Relaxed structures: Ti3Hf2C2N3

One point defect at a time was put into Ti3Hf2C2N3: C vacancy (next to 3 Hf and 3 Ti); Ti vacancy (site 3 of 3). The perfect cell has 40 atoms. Its lattice was held, and the atoms relaxed.

Ti3Hf2C2N3 (R3m), relaxed in PBE (Quantum ESPRESSO):
{"group": "R3m", "cell": {"a": 3.135, "c": 38.042}, "sites": [["C", "3a", 0, 0, 0.2946], ["C", "3a", 0, 0, 0.7012], ["Hf", "3a", 0, 0, 0.4024], ["Hf", "3a", 0, 0, 0.9978], ["N", "3a", 0, 0, 0.105], ["N", "3a", 0, 0, 0.5015], ["N", "3a", 0, 0, 0.8972], ["Ti", "3a", 0, 0, 0.1991], ["Ti", "3a", 0, 0, 0.5969], ["Ti", "3a", 0, 0, 0.8043]]}

A neutral C vacancy (next to 3 Hf and 3 Ti) in Ti3Hf2C2N3 (R3m), 40-atom cell, relaxed in PBE (Quantum ESPRESSO):
{"group": "R3m", "cell": {"a": 6.269, "c": 38.042}, "sites": [["C", "3a", 0, 0, 0.2998], ["C", "9b", 0.0005, 0.5003, 0.2989], ["C", "9b", 0.1673, 0.3345, 0.0386], ["Hf", "3a", 0, 0, 0.0026], ["Hf", "3a", 0, 0, 0.598], ["Hf", "9b", 0.0004, 0.5002, 0.5976], ["Hf", "9b", 0.0045, 0.5023, 0.0014], ["N", "3a", 0, 0, 0.1021], ["N", "3a", 0, 0, 0.4985], ["N", "3a", 0, 0, 0.8946], ["N", "9b", 0.0004, 0.5002, 0.4986], ["N", "9b", 0.167, 0.3339, 0.2281], ["N", "9b", 0.1684, 0.3368, 0.4357], ["Ti", "3a", 0, 0, 0.1954], ["Ti", "3a", 0, 0, 0.4022], ["Ti", "3a", 0, 0, 0.8006], ["Ti", "9b", 0.1672, 0.3344, 0.5293], ["Ti", "9b", 0.1682, 0.3364, 0.1338], ["Ti", "9b", 0.1749, 0.3498, 0.7384]]}

A neutral Ti vacancy (site 3 of 3) in Ti3Hf2C2N3 (R3m), 40-atom cell, relaxed in PBE (Quantum ESPRESSO):
{"group": "R3m", "cell": {"a": 6.269, "c": 38.042}, "sites": [["C", "3a", 0, 0, 0.2054], ["C", "3a", 0, 0, 0.7993], ["C", "9b", 0.0005, 0.5002, 0.7987], ["C", "9b", 0.0112, 0.5056, 0.2048], ["Hf", "3a", 0, 0, 0.098], ["Hf", "3a", 0, 0, 0.5013], ["Hf", "9b", 0.0029, 0.5015, 0.5036], ["Hf", "9b", 0.1671, 0.3342, 0.4311], ["N", "3a", 0, 0, 0.3947], ["N", "3a", 0, 0, 0.6019], ["N", "3a", 0, 0, 0.9979], ["N", "9b", 0.1668, 0.3337, 0.7283], ["N", "9b", 0.1687, 0.3373, 0.3322], ["N", "9b", 0.1741, 0.3482, 0.9386], ["Ti", "3a", 0, 0, 0.3002], ["Ti", "3a", 0, 0, 0.6959], ["Ti", "9b", 0.0036, 0.5018, 0.6962], ["Ti", "9b", 0.1705, 0.341, 0.2355], ["Ti", "9b", 0.1733, 0.3466, 0.6317]]}
